Crystal record: V3S4Se2 (P-3m1)

V3S4Se2 was built from Sn3S4Se2 (P-3m1; itself made from SnS2 by substitution) by replacing Sn by V.

How was it computed?
Structure relaxed by rVV10 in our DFT code. Also run on that structure: the hybrid HSE06 (our DFT code), r2SCAN (our DFT code) and LDA (VASP).

Computing times, on virtual CPUs of a shared Intel Xeon (Granite Rapids) server
Method | k-points | One run
rVV10 (our DFT code) | 10×10×2 | 3 min on 1 CPU
LDA (VASP) | 10×10×2 | not given
r2SCAN (our DFT code) | 10×10×2 | 3.1 min on 4 CPUs
HSE06 (our DFT code) | 6×6×1 | 5 min on 2 CPUs
One run is the wall time to compute the 9-atom cell from scratch, at fixed geometry with those k-points, plus any analysis of its bands, orbitals and charges, which differs between methods.

The density of states is a broadened average over interpolated bands, and can be 20% or more from the value at the Fermi level itself. The formation energy's elemental references include the S8 molecule. Bulk V3S4Se2 was computed with parallel spins. At its relaxed geometry under rVV10, the lower of two antiparallel starts ends within 15 meV per magnetic atom, so the true order is left open. The geometry comes from the rVV10 functional, which tends to make lattice constants too large, by up to about 3%.

Where are the atoms?
The crystal is trigonal (P-3m1). Its primitive cell in POSCAR format:
V3S4Se2
1.0
3.3053 0 0
-1.6526 2.8624 0
0 0 17.8652
S Se V
4 2 3
Direct
0.3333 0.6667 0.0804
0.6667 0.3333 0.2397
0.3333 0.6667 0.7603
0.6667 0.3333 0.9196
0.3333 0.6667 0.4101
0.6667 0.3333 0.5899
0 0 0
0 0 0.3174
0 0 0.6826

What is known of its stability?
At 0 K, rVV10 finds no imaginary vibration at the zone centre.

What does the calculation predict?
Property | Method and value
Formation energy (eV/atom) | rVV10 gives −0.868
Spin moment per atom (μB) | rVV10 gives 0.24, HSE06 gives 0.36, r2SCAN gives 0.34, LDA gives 0.13
Volume per atom (Å³) | rVV10 gives 18.78
Density of states at E_F (states/eV per atom) | rVV10 gives 0.49, r2SCAN gives 0.34, LDA gives 0.86
Highest phonon at Γ (cm⁻¹) | rVV10 gives 386

It has no band gap in rVV10, and the states at the Fermi level are mainly V d.